Crystal record: SbInS3 (P21/m)

This crystal was derived from BiInS3 (P21/m) by replacing Bi by Sb.

PBEsol: plane-wave DFT (our DFT code), gave the structure
HSE06: hybrid DFT (VASP), at the PBEsol geometry
MGGAC: meta-GGA DFT (VASP), at the PBEsol geometry

Computing times, on virtual CPUs of a shared Intel Xeon server
Method | k-points | One run
PBEsol (our DFT code) | 4×7×3 | 65 s on 1 CPU
MGGAC (VASP) | 4×7×3 | not given
DD-r2SCANH (our DFT code) | 2×4×2 | 3.5 min on 1 CPU
HSE06 (VASP) | 2×4×2 | not given
One run is the wall time to compute the 10-atom cell from scratch, at fixed geometry with those k-points, plus any analysis of its bands, orbitals and charges, which differs between methods. One run of DD-r2SCANH (our DFT code) leaves out the run for its permittivity.

Spin-orbit coupling is left out of the properties listed below, though the crystal holds Sb. The formation energy's elemental references include the S8 molecule. MGGAC is a meta-GGA whose exchange comes from a model hole and depends on the kinetic energy density alone.

data_SbInS3
_symmetry_space_group_name_H-M 'P21/m'
_symmetry_Int_Tables_number 11
_cell_length_a 6.596
_cell_length_b 3.824
_cell_length_c 9.576
_cell_angle_alpha 90
_cell_angle_beta 90.91
_cell_angle_gamma 90
loop_
_atom_site_label
_atom_site_fract_x
_atom_site_fract_y
_atom_site_fract_z
S1 0.0877 0.25 0.1533
S2 0.5888 0.75 0.1506
S3 0.7586 0.25 0.4912
In1 0.7466 0.25 0.0047
Sb1 0.0854 0.25 0.6575

At 0 K, PBEsol finds no imaginary vibration at the zone centre.

Property | Method and value
Band gap (eV) | PBEsol gives 0.70, HSE06 gives 1.32, MGGAC gives 1.28
Formation energy (eV/atom) | PBEsol gives −0.441
Volume per atom (Å³) | PBEsol gives 24.15
Mean static permittivity | PBEsol gives 47.5
Bulk modulus (GPa) | PBEsol gives 25
Harmonic-mean electron mass (m_e) | PBEsol gives 0.268, MGGAC gives 0.369

In PBEsol the gap is indirect; the valence edge is mainly S p. r2SCAN in our DFT code has no result, as it relaxes the crystal to another structure. The machine-learned potential PET-OMat-S has no result, as it relaxes the crystal to another structure.

A sample of this composition has been made, with a cell that fits Pnma (quoted by Materials Cloud (n.d.)).